Trigonal SnW2MoS8 from first principles

The starting structure is that of MoS2 (P6_3/mmc), with 1/2 of the Mo replaced by W and 1/4 of the Mo replaced by Sn in one ordered arrangement.

The geometry is from r2SCAN+D3(BJ) (VASP, 450 eV cutoff) under symmetry constraints. Single-point runs followed with rev-vdW-DF2 (VASP). Values from PBE+D3(BJ) (GPAW) follow a separate relaxation.

Computing times, on virtual CPUs of a shared server
Method | k-points | One run
r2SCAN+D3(BJ) (VASP) | 12×12×2 | not given
r2SCAN+D3(BJ) (GPAW) | 12×12×2 | 5.5 min on 8 CPUs
PBE+D3(BJ) (GPAW) | 12×12×2 | 2.7 min on 8 CPUs
rev-vdW-DF2 (VASP) | 12×12×2 | not given
MS2 (GPAW) | 12×12×2 | 4.9 min on 8 CPUs
One run is the wall time to compute the 12-atom cell from scratch, at fixed geometry with those k-points, plus any analysis of its bands, orbitals and charges, which differs between methods.

The density of states is a broadened average over interpolated bands, and can be 20% or more from the value at the Fermi level itself. Spin-orbit coupling is left out of the properties listed below, though the crystal holds W. The formation energy's elemental references include the S8 molecule.

Property | Method and value
Band gap (eV) | r2SCAN+D3(BJ) gives 0.10, PBE+D3(BJ) gives 0.00, rev-vdW-DF2 gives 0.00
Formation energy (eV/atom) | r2SCAN+D3(BJ) gives −0.734, PBE+D3(BJ) gives −0.717
Volume per atom (Å³) | r2SCAN+D3(BJ) gives 18.97, PBE+D3(BJ) gives 18.38
Density of states within 0.4 eV of E_F (states/eV per atom) | PBE+D3(BJ) gives 0.08, rev-vdW-DF2 gives 0.07

The tight-binding model GFN1-xTB disagrees on the band gap, giving 0.34 eV.

The crystal is trigonal, P3m1 (No. 156), with a = 3.270 Å, c = 24.583 Å. Its sites are S 1c (2/3, 1/3, 0.6913), 1b (1/3, 2/3, 0.8140), 1c (2/3, 1/3, 0.5575), 1b (1/3, 2/3, 0.9384), 1c (2/3, 1/3, 0.1876), 1b (1/3, 2/3, 0.3120), 1c (2/3, 1/3, 0.0633), 1b (1/3, 2/3, 0.4359); Mo 1c (2/3, 1/3, 0.3740); Sn 1b (1/3, 2/3, 0.6244); W 1c (2/3, 1/3, 0.8762), 1b (1/3, 2/3, 0.1254).